Computed properties of CdGe2SnTe5 (P3m1)

CdGe2SnTe5 was built from ZnGe2SnTe5 (P3m1; itself made from Ge2Sb2Te5 by substitution) by replacing Zn by Cd.

rev-vdW-DF2: plane-wave DFT (VASP), gave the structure

Computing times, on virtual CPUs of a shared server
Method | k-points | One run
rev-vdW-DF2 (VASP) | 9×9×2 | not given
rSCAN (GPAW) | 9×9×2 | 2 min on 6 CPUs
One run is the wall time to compute the 9-atom cell from scratch, at fixed geometry with those k-points, plus any analysis of its bands, orbitals and charges, which differs between methods.

A machine-learned potential finds that this structure, once disturbed, distorts and gains at least 26 meV per atom. The density of states is a broadened average over interpolated bands, and can be 20% or more from the value at the Fermi level itself.

data_CdGe2SnTe5
_symmetry_space_group_name_H-M 'P3m1'
_symmetry_Int_Tables_number 156
_cell_length_a 4.276
_cell_length_b 4.276
_cell_length_c 16.32
_cell_angle_alpha 90
_cell_angle_beta 90
_cell_angle_gamma 120
loop_
_atom_site_label
_atom_site_fract_x
_atom_site_fract_y
_atom_site_fract_z
Cd1 0 0 0.3255
Ge1 0.3333 0.6667 0.8973
Ge2 0.6667 0.3333 0.1078
Sn1 0 0 0.6701
Te1 0 0 0.0053
Te2 0.6667 0.3333 0.8005
Te3 0.3333 0.6667 0.2086
Te4 0.3333 0.6667 0.5676
Te5 0.6667 0.3333 0.4175

Formation energy (eV/atom): rev-vdW-DF2 gives −0.134
Volume per atom (Å³): rev-vdW-DF2 gives 28.71
Density of states at E_F (states/eV per atom): rev-vdW-DF2 gives 0.60

It has no band gap in rev-vdW-DF2, and the states at the Fermi level are mainly Te p.